La3RuAl2O9 (P4/mmm)

La3RuAl2O9 was derived from La3FeAl2O9 (P4/mmm; itself made from LaAlO3 by substitution) by replacing Fe by Ru.

Quantum ESPRESSO relaxed the cell in PBE, with GBRV 1.5 ultrasoft PBE pseudopotentials, cutoffs of 40 Ry for the orbitals and 320 Ry for the density, and Gaussian smearing of 0.1 eV. A copy was also relaxed with the machine-learned potential MACE-MPA-0.

Computing times, on virtual CPUs of a shared server
Method | k-points | One run
PBE (Quantum ESPRESSO) | 9×9×3 | 2.2 min on 8 CPUs
revTPSS (VASP) | 9×9×3 | not given
MACE-MPA-0 | n/a | under 1 s on 1 CPU
One run is the wall time to compute the 15-atom cell from scratch, at fixed geometry with those k-points, plus any analysis of its bands, orbitals and charges, which differs between methods.

A machine-learned potential finds that this structure, once disturbed, distorts and gains at least 24 meV per atom. The density of states is a broadened average over interpolated bands, and can be 20% or more from the value at the Fermi level itself. The k-mesh alone can make changes of about 3% in the density of states, so its trend here is hardly resolved.

data_La3RuAl2O9
_symmetry_space_group_name_H-M 'P4/mmm'
_symmetry_Int_Tables_number 123
_cell_length_a 3.88
_cell_length_b 3.88
_cell_length_c 11.585
_cell_angle_alpha 90
_cell_angle_beta 90
_cell_angle_gamma 90
loop_
_atom_site_label
_atom_site_fract_x
_atom_site_fract_y
_atom_site_fract_z
O1 0 0.5 0.3371
O2 0 0 0.1762
O3 0 0.5 0
O4 0 0 0.5
Al1 0 0 0.3383
Ru1 0 0 0
La1 0.5 0.5 0.1705
La2 0.5 0.5 0.5

Property | Method and value
Formation energy (eV/atom) | PBE gives −2.821
Volume per atom (Å³) | PBE gives 11.63, MACE-MPA-0 gives 11.61
Bulk modulus (GPa) | MACE-MPA-0 gives 204
Density of states within 0.4 eV of E_F (states/eV per atom) | PBE gives 0.19

It has no band gap in PBE, and the states at the Fermi level are mainly Ru d and O p.

At 0 K, MACE-MPA-0 finds it unstable, with imaginary vibration in a supercell of 60 atoms (down to 238i cm⁻¹).